Relaxed structures: Cs2KZrOH5

A uniaxial stress strained Cs2KZrOH5 along [100]. Positive strain is tensile. Indices refer to the conventional cell of the ordered crystal (I4mm). On the cubic axes of the simpler crystal in which O and H aren't told apart, [100] is of the type <110>. The atoms and the rest of the lattice relaxed, so that the only stress is the imposed one.

Cs2KZrOH5 (I4mm), relaxed in r2SCAN:
{"group": "I4mm", "cell": {"a": 6.581, "c": 9.558}, "sites": [["Cs", "4b", 0, 0.5, 0.0055], ["H", "2a", 0, 0, 0.5368], ["H", "8c", 0.2147, 0.2147, 0.7385], ["K", "2a", 0, 0, 0.2444], ["O", "2a", 0, 0, 0.9643], ["Zr", "2a", 0, 0, 0.7705]]}

Cs2KZrOH5 (I4mm), -1% uniaxial strain along [100], relaxed in r2SCAN:
{"group": "Imm2", "cell": {"a": 6.515, "b": 6.599, "c": 9.581}, "sites": [["Cs", "2b", 0, 0.5, 0.4938], ["Cs", "2b", 0, 0.5, 0.9951], ["H", "2a", 0, 0, 0.4626], ["H", "8e", 0.2163, 0.2142, 0.2615], ["K", "2a", 0, 0, 0.7559], ["O", "2a", 0, 0, 0.036], ["Zr", "2a", 0, 0, 0.2294]]}

Cs2KZrOH5 (I4mm), -1% uniaxial strain along [100], relaxed in PBEsol:
{"group": "Imm2", "cell": {"a": 6.431, "b": 6.515, "c": 9.48}, "sites": [["Cs", "2b", 0, 0.5, 0.4916], ["Cs", "2b", 0, 0.5, 0.9928], ["H", "2a", 0, 0, 0.4622], ["H", "8e", 0.2176, 0.2155, 0.2648], ["K", "2a", 0, 0, 0.7519], ["O", "2a", 0, 0, 0.0331], ["Zr", "2a", 0, 0, 0.2283]]}

Cs2KZrOH5 (I4mm), -0.5% uniaxial strain along [100], relaxed in r2SCAN:
{"group": "Imm2", "cell": {"a": 6.548, "b": 6.59, "c": 9.57}, "sites": [["Cs", "2b", 0, 0.5, 0.4942], ["Cs", "2b", 0, 0.5, 0.9948], ["H", "2a", 0, 0, 0.4629], ["H", "8e", 0.2155, 0.2145, 0.2615], ["K", "2a", 0, 0, 0.7558], ["O", "2a", 0, 0, 0.0358], ["Zr", "2a", 0, 0, 0.2295]]}

Cs2KZrOH5 (I4mm), -0.5% uniaxial strain along [100], relaxed in PBEsol:
{"group": "Imm2", "cell": {"a": 6.464, "b": 6.506, "c": 9.47}, "sites": [["Cs", "2b", 0, 0.5, 0.492], ["Cs", "2b", 0, 0.5, 0.9925], ["H", "2a", 0, 0, 0.4625], ["H", "8e", 0.2168, 0.2158, 0.2647], ["K", "2a", 0, 0, 0.7519], ["O", "2a", 0, 0, 0.033], ["Zr", "2a", 0, 0, 0.2284]]}

Cs2KZrOH5 (I4mm), +0.5% uniaxial strain along [100], relaxed in r2SCAN:
{"group": "Imm2", "cell": {"a": 6.572, "b": 6.614, "c": 9.549}, "sites": [["Cs", "2b", 0, 0.5, 0.0051], ["Cs", "2b", 0, 0.5, 0.5057], ["H", "2a", 0, 0, 0.5366], ["H", "8e", 0.215, 0.214, 0.7386], ["K", "2a", 0, 0, 0.2444], ["O", "2a", 0, 0, 0.9644], ["Zr", "2a", 0, 0, 0.7704]]}

Cs2KZrOH5 (I4mm), +0.5% uniaxial strain along [100], relaxed in PBEsol:
{"group": "Imm2", "cell": {"a": 6.487, "b": 6.529, "c": 9.451}, "sites": [["Cs", "2b", 0, 0.5, 0.0074], ["Cs", "2b", 0, 0.5, 0.5079], ["H", "2a", 0, 0, 0.5371], ["H", "8e", 0.2163, 0.2153, 0.7354], ["K", "2a", 0, 0, 0.2482], ["O", "2a", 0, 0, 0.9672], ["Zr", "2a", 0, 0, 0.7715]]}

Cs2KZrOH5 (I4mm), +1% uniaxial strain along [100], relaxed in r2SCAN:
{"group": "Imm2", "cell": {"a": 6.563, "b": 6.647, "c": 9.54}, "sites": [["Cs", "2b", 0, 0.5, 0.0048], ["Cs", "2b", 0, 0.5, 0.506], ["H", "2a", 0, 0, 0.5364], ["H", "8e", 0.2153, 0.2132, 0.7386], ["K", "2a", 0, 0, 0.2445], ["O", "2a", 0, 0, 0.9646], ["Zr", "2a", 0, 0, 0.7704]]}

Cs2KZrOH5 (I4mm), +1% uniaxial strain along [100], relaxed in PBEsol:
{"group": "Imm2", "cell": {"a": 6.478, "b": 6.561, "c": 9.442}, "sites": [["Cs", "2b", 0, 0.5, 0.0071], ["Cs", "2b", 0, 0.5, 0.5081], ["H", "2a", 0, 0, 0.5368], ["H", "8e", 0.2166, 0.2146, 0.7355], ["K", "2a", 0, 0, 0.2482], ["O", "2a", 0, 0, 0.9673], ["Zr", "2a", 0, 0, 0.7715]]}

Cs2KZrOH5 (I4mm), +1% uniaxial strain along [100], other dimensions held, relaxed in r2SCAN:
{"group": "Imm2", "cell": {"a": 6.581, "b": 6.647, "c": 9.56}, "sites": [["Cs", "2b", 0, 0.5, 0.0051], ["Cs", "2b", 0, 0.5, 0.506], ["H", "2a", 0, 0, 0.5367], ["H", "8e", 0.2148, 0.2132, 0.7386], ["K", "2a", 0, 0, 0.2441], ["O", "2a", 0, 0, 0.9642], ["Zr", "2a", 0, 0, 0.7704]]}

Cs2KZrOH5 (I4mm), +1% uniaxial strain along [100], other dimensions held, relaxed in PBEsol:
{"group": "Imm2", "cell": {"a": 6.496, "b": 6.561, "c": 9.46}, "sites": [["Cs", "2b", 0, 0.5, 0.0074], ["Cs", "2b", 0, 0.5, 0.5081], ["H", "2a", 0, 0, 0.537], ["H", "8e", 0.2162, 0.2146, 0.7355], ["K", "2a", 0, 0, 0.2479], ["O", "2a", 0, 0, 0.967], ["Zr", "2a", 0, 0, 0.7715]]}
